Relaxed structures: Mn3Fe5

In Mn3Fe5 at 12 GPa, every Mn atom was replaced by Co or Ni. Each began in the structure of Mn3Fe5, and the atoms and the lattice relaxed at 12 GPa within its symmetry.

Co3Fe5 (Cmm2), at 12 GPa, spin-polarized, relaxed in PBEsol (VASP):
{"group": "Cmm2", "cell": {"a": 2.737, "b": 3.884, "c": 15.511}, "sites": [["Co", "2a", 0, 0, 0.2493], ["Co", "2a", 0, 0, 0], ["Co", "2b", 0, 0.5, 0.8755], ["Fe", "2a", 0, 0, 0.5001], ["Fe", "2a", 0, 0, 0.7508], ["Fe", "2b", 0, 0.5, 0.1243], ["Fe", "2b", 0, 0.5, 0.3746], ["Fe", "2b", 0, 0.5, 0.6253]]}

Ni3Fe5 (Cmm2), at 12 GPa, spin-polarized, relaxed in PBEsol (VASP):
{"group": "Cmm2", "cell": {"a": 3.102, "b": 3.625, "c": 14.612}, "sites": [["Fe", "2a", 0, 0, 0.4984], ["Fe", "2a", 0, 0, 0.7562], ["Fe", "2b", 0, 0.5, 0.1231], ["Fe", "2b", 0, 0.5, 0.3695], ["Fe", "2b", 0, 0.5, 0.6275], ["Ni", "2a", 0, 0, 0.0007], ["Ni", "2a", 0, 0, 0.2463], ["Ni", "2b", 0, 0.5, 0.8783]]}
